Relaxed structures: K4P3Br3

Hydrostatic pressure was applied to K4P3Br3. The atoms and the lattice relaxed at each pressure.

K4P3Br3 (Cm), at 1.5 GPa, relaxed in PBE (VASP):
{"group": "Cm", "cell": {"a": 10.617, "b": 7.674, "c": 9.049, "beta": 106.4}, "sites": [["Br", "2a", 0.2406, 0, 0.2257], ["Br", "4b", 0.0904, 0.2568, 0.5574], ["K", "2a", 0.0543, 0.5, 0.2657], ["K", "2a", 0.1144, 0, 0.8436], ["K", "2a", 0.3522, 0, 0.5958], ["K", "2a", 0.4569, 0.5, 0.2998], ["P", "2a", 0.3504, 0.5, 0.9284], ["P", "4b", 0.3752, 0.2478, 0.9509]]}

K4P3Br3 (Cm), at 4.5 GPa, relaxed in PBE (VASP) (doubtful):
{"group": "Cm", "cell": {"a": 8.613, "b": 8.038, "c": 8.722, "beta": 110.43}, "sites": [["Br", "2a", 0.224, 0, 0.2146], ["Br", "4b", 0.2063, 0.2766, 0.5328], ["K", "2a", 0.0337, 0, 0.7582], ["K", "2a", 0.0631, 0.5, 0.1888], ["K", "2a", 0.449, 0.5, 0.3528], ["K", "2a", 0.4673, 0, 0.6432], ["P", "2a", 0.2959, 0.5, 0.9568], ["P", "4b", 0.2772, 0.2604, 0.9977]]}
